Relaxed structures: Mo

Hydrostatic pressure was applied to Mo. The atoms and the lattice relaxed at each pressure.

Mo (Im-3m), at 1.5 GPa, relaxed in r2SCAN (VASP):
{"group": "Im-3m", "cell": {"a": 3.148}, "sites": [["Mo", "2a", 0, 0, 0]]}

Mo (Im-3m), at 1.5 GPa, relaxed in PBEsol (GPAW):
{"group": "Im-3m", "cell": {"a": 3.122}, "sites": [["Mo", "2a", 0, 0, 0]]}

Mo (Im-3m), at 1.5 GPa, relaxed in MS2 (GPAW):
{"group": "Im-3m", "cell": {"a": 3.134}, "sites": [["Mo", "2a", 0, 0, 0]]}

Mo (Im-3m), at 1.5 GPa, relaxed in rev-vdW-DF2 (CP2K):
{"group": "Im-3m", "cell": {"a": 3.151}, "sites": [["Mo", "2a", 0, 0, 0]]}

Mo (Im-3m), at 3 GPa, relaxed in r2SCAN (VASP):
{"group": "Im-3m", "cell": {"a": 3.142}, "sites": [["Mo", "2a", 0, 0, 0]]}

Mo (Im-3m), at 3 GPa, relaxed in MS2 (GPAW):
{"group": "Im-3m", "cell": {"a": 3.129}, "sites": [["Mo", "2a", 0, 0, 0]]}

Mo (Im-3m), at 3 GPa, relaxed in rev-vdW-DF2 (CP2K):
{"group": "Im-3m", "cell": {"a": 3.146}, "sites": [["Mo", "2a", 0, 0, 0]]}

Mo (Im-3m), at 4.5 GPa, relaxed in r2SCAN (VASP):
{"group": "Im-3m", "cell": {"a": 3.137}, "sites": [["Mo", "2a", 0, 0, 0]]}

Mo (Im-3m), at 4.5 GPa, relaxed in PBEsol (GPAW):
{"group": "Im-3m", "cell": {"a": 3.112}, "sites": [["Mo", "2a", 0, 0, 0]]}

Mo (Im-3m), at 4.5 GPa, relaxed in MS2 (GPAW):
{"group": "Im-3m", "cell": {"a": 3.123}, "sites": [["Mo", "2a", 0, 0, 0]]}

Mo (Im-3m), at 4.5 GPa, relaxed in rev-vdW-DF2 (CP2K):
{"group": "Im-3m", "cell": {"a": 3.14}, "sites": [["Mo", "2a", 0, 0, 0]]}
